Computed properties of Y3Pt2AgIn3 (P-62m)

The starting structure is a calculated one from the Open Quantum Materials Database.

Method
The geometry is from r2SCAN (our DFT code, 500 eV cutoff) under symmetry constraints. Single-point runs followed with the hybrid HSE06 (our DFT code). Values from PBEsol (our DFT code) and the machine-learned potential MACE-MPA-0 follow a separate relaxation.

Computing times, on virtual CPUs of a shared AMD EPYC server
Method | k-points | One run
r2SCAN (our DFT code) | 5×5×9 | 70 s on 1 CPU
r2SCAN (VASP) | 5×5×9 | not given
PBEsol (our DFT code) | 5×5×9 | 44 s on 1 CPU
r2SCAN+rVV10+SOC (our DFT code) | 5×5×9 | 76 s on 2 CPUs
TM (VASP) | 5×5×9 | not given
HSE06 (our DFT code) | 5×5×9 | 69 s on 8 CPUs
MACE-MPA-0 | n/a | under 1 s on 1 CPU
One run is the wall time to compute the 9-atom cell from scratch, at fixed geometry with those k-points, plus any analysis of its bands, orbitals and charges, which differs between methods.

HSE06 tends to make a metal's bands too wide and its moments too large, so a GGA is often nearer to measurement. The density of states is a broadened average over interpolated bands, and can be 20% or more from the value at the Fermi level itself.

Properties
Formation energy (eV/atom): r2SCAN gives −0.950, PBEsol gives −0.867, MACE-MPA-0 gives −0.841
Volume per atom (Å³): r2SCAN gives 22.03, PBEsol gives 21.42, MACE-MPA-0 gives 22.60
Bulk modulus (GPa): PBEsol gives 101, MACE-MPA-0 gives 88
Density of states at E_F (states/eV per atom): r2SCAN gives 0.48, HSE06 gives 0.41, PBEsol gives 0.51
Highest phonon at Γ (cm⁻¹): PBEsol gives 175, MACE-MPA-0 gives 157

It has no band gap in r2SCAN. It has none in HSE06 either.

Stability
At 0 K, PBEsol finds no imaginary vibration at the zone centre.

Structure
data_Y3Pt2AgIn3
_symmetry_space_group_name_H-M 'P-62m'
_symmetry_Int_Tables_number 189
_cell_length_a 7.746
_cell_length_b 7.746
_cell_length_c 3.816
_cell_angle_alpha 90
_cell_angle_beta 90
_cell_angle_gamma 120
loop_
_atom_site_label
_atom_site_fract_x
_atom_site_fract_y
_atom_site_fract_z
Y1 0 0.5878 0
Ag1 0 0 0
In1 0 0.2656 0.5
Pt1 0.3333 0.6667 0.5